Relaxed structures: ThSiO4

In ThSiO4, a fraction x of the Th atoms was replaced by Hf. Every composition used one cell of 12 atoms with 2 of these sites, and the atoms and the lattice relaxed.

ThSiO4 (I41/amd), relaxed in LDA (our DFT code):
{"group": "I4_1/amd", "origin": 2, "cell": {"a": 7.073, "c": 6.266}, "sites": [["O", "16h", 0, 0.0726, 0.2085], ["Si", "4b", 0, 0.25, 0.375], ["Th", "4a", 0, 0.25, 0.875]]}

ThSiO4 (I41/amd), relaxed in LAK (VASP):
{"group": "I4_1/amd", "origin": 2, "cell": {"a": 7.178, "c": 6.377}, "sites": [["O", "16h", 0, 0.0745, 0.2107], ["Si", "4b", 0, 0.25, 0.375], ["Th", "4a", 0, 0.25, 0.875]]}

HfThSi2O8 (I-4m2), relaxed in LDA (our DFT code):
{"group": "I-4m2", "cell": {"a": 6.818, "c": 6.072}, "sites": [["Hf", "2b", 0, 0, 0.5], ["O", "8i", 0, 0.172, 0.8161], ["O", "8i", 0, 0.3095, 0.4143], ["Si", "2a", 0, 0, 0], ["Si", "2c", 0, 0.5, 0.25], ["Th", "2d", 0, 0.5, 0.75]]}

HfThSi2O8 (I-4m2), relaxed in LAK (VASP):
{"group": "I-4m2", "cell": {"a": 6.903, "c": 6.16}, "sites": [["Hf", "2b", 0, 0, 0.5], ["O", "8i", 0, 0.1708, 0.8183], ["O", "8i", 0, 0.3107, 0.4125], ["Si", "2a", 0, 0, 0], ["Si", "2c", 0, 0.5, 0.25], ["Th", "2d", 0, 0.5, 0.75]]}
